Relaxed structures: In2GaP3

One point defect at a time was put into In2GaP3: P vacancy (next to 2 Ga and 2 In); Ga vacancy. The perfect cell has 30 atoms. Its lattice was held, and the atoms relaxed.

A neutral P vacancy (next to 2 Ga and 2 In) in In2GaP3 (Imm2), 30-atom cell, relaxed in PBEsol (VASP):
29
Lattice="-6.0637 6.0738 -2.8717 -6.0637 -6.0738 -2.8717 -8.0849 0 5.7434" pbc="T T T"
P -10.122 0 -4.443
In -10.081 -2.009 -2.897
In -10.081 2.009 -2.897
In -6.034 -2.065 -2.845
In -6.034 2.065 -2.845
P -3.961 -1.914 -1.39
P -3.961 1.914 -1.39
P -12.098 -1.955 -1.318
P -8.088 -1.953 -1.308
P -12.098 1.955 -1.318
P -8.088 1.953 -1.308
Ga -12.477 0 -0.139
Ga -7.731 0 -0.118
Ga -16.216 0 -0.021
Ga -4.005 0 -0.018
In -12.135 -4.075 0.114
In -8.128 -4.109 0.065
In -12.135 4.075 0.114
In -8.128 4.109 0.065
P -2 0 1.319
P -14.243 0 1.378
P -5.962 0 1.385
P -14.255 -4.173 1.479
P -14.255 4.173 1.479
P -10.11 -4.049 1.615
P -10.11 4.049 1.615
In -10.113 -1.588 2.587
In -10.113 1.588 2.587
Ga -8.081 0 5.73

A neutral Ga vacancy in In2GaP3 (Imm2), 30-atom cell, relaxed in PBEsol (VASP):
29
Lattice="-6.0637 6.0738 -2.8717 -6.0637 -6.0738 -2.8717 -8.0849 0 5.7434" pbc="T T T"
P -10.191 0 -4.61
In -10.117 -1.948 -2.945
In -10.117 1.948 -2.945
P -12.143 -1.94 -1.379
P -8.085 -1.923 -1.385
P -4.045 -1.919 -1.358
P -12.143 1.94 -1.379
P -8.085 1.923 -1.385
P -4.045 1.919 -1.358
In -8.098 -4.136 -0.086
In -8.098 4.136 -0.086
Ga -16.177 0 0.02
Ga -12.126 0 -0.025
Ga -8.087 0 -0.005
In -12.199 -4.073 0.075
Ga -4.048 0 0.051
In -12.199 4.073 0.075
P -1.947 0 1.136
P -14.13 0 1.293
P -10.102 0 1.302
P -6.087 0 1.331
P -10.083 -4.135 1.519
P -10.083 4.135 1.519
P -14.139 -4.362 1.704
P -14.139 4.362 1.704
In -14.137 -2.065 2.828
In -14.137 2.065 2.828
In -10.025 -1.978 2.939
In -10.025 1.978 2.939
